Relaxed structures: BaTiO3

A uniaxial stress strained BaTiO3 along [001]. Positive strain is tensile. The atoms and the rest of the lattice relaxed, so that the only stress is the imposed one.

BaTiO3 (P4mm), relaxed in vdW-DF-cx (SIESTA):
{"group": "P4mm", "cell": {"a": 3.981, "c": 4.05}, "sites": [["Ba", "1b", 0.5, 0.5, 0.5799], ["O", "1a", 0, 0, 0.5552], ["O", "2c", 0, 0.5, 0.0647], ["Ti", "1a", 0, 0, 0.0955]]}

BaTiO3 (P4mm), -0.5% uniaxial strain along [001], relaxed in PBE (VASP):
{"group": "P4mm", "cell": {"a": 3.996, "c": 4.16}, "sites": [["Ba", "1b", 0.5, 0.5, 0.5882], ["O", "1a", 0, 0, 0.544], ["O", "2c", 0, 0.5, 0.0613], ["Ti", "1a", 0, 0, 0.1052]]}

BaTiO3 (P4mm), -0.5% uniaxial strain along [001], relaxed in vdW-DF-cx (SIESTA):
{"group": "P4mm", "cell": {"a": 3.985, "c": 4.029}, "sites": [["Ba", "1b", 0.5, 0.5, 0.579], ["O", "1a", 0, 0, 0.557], ["O", "2c", 0, 0.5, 0.0652], ["Ti", "1a", 0, 0, 0.0936]]}

BaTiO3 (P4mm), +0.5% uniaxial strain along [001], relaxed in PBE (VASP):
{"group": "P4mm", "cell": {"a": 3.987, "c": 4.202}, "sites": [["Ba", "1b", 0.5, 0.5, 0.5908], ["O", "1a", 0, 0, 0.5408], ["O", "2c", 0, 0.5, 0.0604], ["Ti", "1a", 0, 0, 0.1077]]}

BaTiO3 (P4mm), +0.5% uniaxial strain along [001], relaxed in vdW-DF-cx (SIESTA):
{"group": "P4mm", "cell": {"a": 3.976, "c": 4.07}, "sites": [["Ba", "1b", 0.5, 0.5, 0.5808], ["O", "1a", 0, 0, 0.5534], ["O", "2c", 0, 0.5, 0.0642], ["Ti", "1a", 0, 0, 0.0975]]}

BaTiO3 (P4mm), +1% uniaxial strain along [001], relaxed in PBE (VASP) (doubtful):
{"group": "P4mm", "cell": {"a": 3.983, "c": 4.223}, "sites": [["Ba", "1b", 0.5, 0.5, 0.5921], ["O", "1a", 0, 0, 0.5392], ["O", "2c", 0, 0.5, 0.0599], ["Ti", "1a", 0, 0, 0.1089]]}

BaTiO3 (P4mm), +1% uniaxial strain along [001], relaxed in vdW-DF-cx (SIESTA):
{"group": "P4mm", "cell": {"a": 3.972, "c": 4.09}, "sites": [["Ba", "1b", 0.5, 0.5, 0.5817], ["O", "1a", 0, 0, 0.5517], ["O", "2c", 0, 0.5, 0.0637], ["Ti", "1a", 0, 0, 0.0992]]}

BaTiO3 (P4mm), +1% uniaxial strain along [001], other dimensions held, relaxed in PBE (VASP):
{"group": "P4mm", "cell": {"a": 3.991, "c": 4.223}, "sites": [["Ba", "1b", 0.5, 0.5, 0.5922], ["O", "1a", 0, 0, 0.539], ["O", "2c", 0, 0.5, 0.06], ["Ti", "1a", 0, 0, 0.1089]]}

BaTiO3 (P4mm), +1% uniaxial strain along [001], other dimensions held, relaxed in vdW-DF-cx (SIESTA):
{"group": "P4mm", "cell": {"a": 3.981, "c": 4.09}, "sites": [["Ba", "1b", 0.5, 0.5, 0.5818], ["O", "1a", 0, 0, 0.5515], ["O", "2c", 0, 0.5, 0.0637], ["Ti", "1a", 0, 0, 0.0993]]}
